Cubic BaMoSe3 from first principles

This crystal was modelled from BaMoO3 (Pm-3m) by replacing O by Se.

Structure relaxed by r2SCAN in our DFT code. Relaxed separately: the hybrid HSE06 (our DFT code), PBEsol (GPAW) and the machine-learned potential PET-MAD-S 1.6.

Computing times, on virtual CPUs of a shared AMD EPYC server
Method | k-points | One run
r2SCAN (our DFT code) | 8×8×8 | 31 s on 1 CPU
r2SCAN (VASP) | 8×8×8 | not given
PBEsol (GPAW) | 8×8×8 | not given
rMS-RPBEl (VASP) | 8×8×8 | not given
r2SCAN+rVV10 (VASP) | 8×8×8 | not given
HSE06 (our DFT code) | 7×7×7 | 33 s on 6 CPUs
HSE12 (our DFT code) | 7×7×7 | 34 s on 6 CPUs
PET-MAD-S 1.6 | n/a | under 1 s on 1 CPU
PBEsol+DMFT (w2dynamics) | 12×12×12 | not given
One run is the wall time to compute the 5-atom cell from scratch, at fixed geometry with those k-points, plus any analysis of its bands, orbitals and charges, which differs between methods. DMFT's k-points and times are for primitive cells, which can have fewer atoms, and one run covers its bands and all the iterations of its loop.

A machine-learned potential finds that this structure, once disturbed, distorts and gains at least 87 meV per atom. r2SCAN: This metal's shear constants change too much with the k-mesh or smearing to give. HSE06 tends to make a metal's bands too wide and its moments too large, so a GGA is often nearer to measurement. The density of states is a broadened average over interpolated bands, and can be 20% or more from the value at the Fermi level itself.

{"space_group": "Pm-3m (No. 221)", "abc_angstrom": [5.039, 5.039, 5.039], "angles": [90, 90, 90], "sites": [["Se", "3c", 0, 0.5, 0.5], ["Mo", "1b", 0.5, 0.5, 0.5], ["Ba", "1a", 0, 0, 0]]}

Property | Method and value
Formation energy (eV/atom) | r2SCAN gives −1.017, HSE06 gives −0.863, PBEsol gives −0.863
Volume per atom (Å³) | r2SCAN gives 25.59, HSE06 gives 25.13, PBEsol gives 24.79, PET-MAD-S 1.6 gives 25.34
Bulk modulus (GPa) | r2SCAN gives 77, HSE06 gives 80, PBEsol gives 80, PET-MAD-S 1.6 gives 65
Density of states at E_F (states/eV per atom) | r2SCAN gives 0.69, HSE06 gives 0.55, PBEsol gives 0.70
Shear modulus (GPa) | PET-MAD-S 1.6 gives 26
Debye temperature from elasticity (K) | PET-MAD-S 1.6 gives 235
Highest phonon at Γ (cm⁻¹) | PBEsol gives 224, PET-MAD-S 1.6 gives 226

It has no band gap in r2SCAN, and the states at the Fermi level are mainly Mo d and Se p. It has none in HSE06 or HSE12 either. Dynamical mean-field theory (PBEsol+DMFT in w2dynamics; U = 3.7 eV and J = 0.53 eV on Mo d; a static U of 3 eV on Se p) describes the paramagnet at 600 K. Such results depend on U and J, and some true Mott insulators stay metals. The paramagnet is a Fermi liquid. It has a mass enhancement of 1.6 and unscreened d moments of up to 0.8 μB.

At 0 K, PBEsol finds it unstable, with imaginary vibration at the zone centre (down to 58i cm⁻¹).